Relaxed structures: HgTlF6

Sheets with different numbers of layers were taken from layered HgTlF6, stacked as in the bulk. Each sheet stands free in vacuum, and its atoms and in-plane lattice relaxed.

A sheet of HgTlF6 (P-1), 1 layer, unstable to distortion according to a learned potential, relaxed in rev-vdW-DF2 (Quantum ESPRESSO):
8
Lattice="5.5721 -0.5673 0 -0.5727 5.5597 0 0 0 16.7716" pbc="T T F"
F 3.986 3.939 6.943
F 1.325 1.367 7.076
Tl 0 0 8.386
F 3.95 0.983 8.376
Hg 2.5 2.496 8.386
F 1.049 4.01 8.395
F 3.675 3.625 9.696
F 1.014 1.053 9.829

A sheet of HgTlF6 (P-1), 2 layers, relaxed in rev-vdW-DF2 (Quantum ESPRESSO):
16
Lattice="5.603 -0.5271 0 -0.5422 5.5271 0 0 0 20.752" pbc="T T F"
F 3.341 3.963 6.916
F 0.722 1.274 7.051
F 3.442 1.115 8.128
Hg 1.871 2.477 8.316
F 0.365 3.927 8.304
Tl 4.383 4.986 8.364
F 2.99 3.659 9.648
F 0.362 1.037 9.804
F 3.043 0.899 10.948
F -0.127 3.805 11.104
Tl 4.083 1.951 12.388
F 2.497 3.537 12.448
Hg 0.992 4.987 12.436
F -0.037 0.822 12.624
F 2.683 0.663 13.701
F 5.125 2.974 13.836
